CsHAs2MoO9 (P21/c)

This crystal was modelled from CsHP2MoO9 (P21/c) by replacing P by As. Relaxed with PBEsol (VASP) in place of PBEsol (our DFT code), this cell has proportions that differ by 2%, so its geometry is uncertain.

Our DFT code relaxed the cell in r2SCAN, with our DFT code's soft PAW datasets, plane waves to 500 eV, Gaussian smearing of 0.02 eV. A copy was also relaxed with the hybrid HSE06 (our DFT code) and PBEsol (our DFT code).

Computing times, on virtual CPUs of a shared AMD EPYC server
Method | k-points | One run
r2SCAN (our DFT code) | 4×2×2 | 85 s on 4 CPUs
PBEsol (our DFT code) | 4×2×2 | 59 s on 4 CPUs
mBEEF (VASP) | 4×2×2 | not given
HSE06 (our DFT code) | 3×2×2 | 1.8 min on 8 CPUs
DD-r2SCANH+SOC (our DFT code) | 2×1×1 | 2.3 min on 16 CPUs
One run is the wall time to compute the 56-atom cell from scratch, at fixed geometry with those k-points, plus any analysis of its bands, orbitals and charges, which differs between methods. One run of DD-r2SCANH+SOC (our DFT code) leaves out the run for its permittivity. Semilocal runs correct the energies, forces and stresses of HSE06 (our DFT code) for a coarse k-mesh, and a single run's time leaves them out.

The HSE06 k-mesh is coarse, which can put its gap about 0.05 eV off.

The crystal is monoclinic, P21/c (No. 14), with a = 6.482 Å, b = 14.743 Å, c = 9.831 Å, β = 100.1°. Its sites are H 4e (0.343, 0.2709, 0.415); O 4e (0.615, 0.4233, 0.070), 4e (0.340, 0.0968, 0.311), 4e (0.440, 0.2383, 0.491), 4e (0.177, 0.3981, 0.047), 4e (0.395, 0.4766, 0.282), 4e (0.177, 0.3099, 0.296), 4e (0.020, 0.9793, 0.270), 4e (0.272, 0.8540, 0.166), 4e (0.230, 0.0201, 0.055); As 4e (0.405, 0.1234, 0.477), 4e (0.185, 0.4099, 0.226); Mo 4e (0.703, 0.4661, 0.291); Cs 4e (0.155, 0.6699, 0.344).

At 0 K, PBEsol finds a vibration that is very soft or unstable.

Property | r2SCAN | HSE06 | PBEsol
Band gap (eV) | 3.57 | 5.00 | 3.20
Formation energy (eV/atom) | −1.640 | −1.543 | −1.567
Volume per atom (Å³) | 16.52 | 17.42 | 16.75
Bulk modulus (GPa) | 20 | 15 | 16
Mean electronic permittivity | n/a | n/a | 2.99

In r2SCAN the gap is direct; the valence edge is mainly O p; the conduction edge is mainly Mo d and O p. The hybrid DD-r2SCANH+SOC in our DFT code disagrees on the band gap, giving 6.68 eV.